Relaxed structures: CdZn

In CdZn, every Zn atom was replaced by Mg, Ag or Hg. Each began in the structure of CdZn, and the atoms and the lattice relaxed within its symmetry.

CdZn (P-6m2), unstable to distortion according to a learned potential, relaxed in PBEsol (VASP):
{"group": "P-6m2", "cell": {"a": 2.858, "c": 5.059}, "sites": [["Cd", "1d", "1/3", "2/3", 0.5], ["Zn", "1a", 0, 0, 0]]}

CdMg (P-6m2), relaxed in PBEsol (VASP):
{"group": "P-6m2", "cell": {"a": 3.208, "c": 4.719}, "sites": [["Cd", "1d", "1/3", "2/3", 0.5], ["Mg", "1a", 0, 0, 0]]}

CdAg (P-6m2), relaxed in PBEsol (VASP):
{"group": "P-6m2", "cell": {"a": 2.993, "c": 4.698}, "sites": [["Ag", "1a", 0, 0, 0], ["Cd", "1d", "1/3", "2/3", 0.5]]}

CdHg (P-6m2), relaxed in PBEsol (VASP):
{"group": "P-6m2", "cell": {"a": 3.346, "c": 4.574}, "sites": [["Cd", "1d", "1/3", "2/3", 0.5], ["Hg", "1a", 0, 0, 0]]}

CdAg (P-6m2), held on the lattice of CdZn, relaxed in PBEsol (VASP):
{"group": "P-6m2", "cell": {"a": 2.858, "c": 5.059}, "sites": [["Ag", "1a", 0, 0, 0], ["Cd", "1d", "1/3", "2/3", 0.5]]}
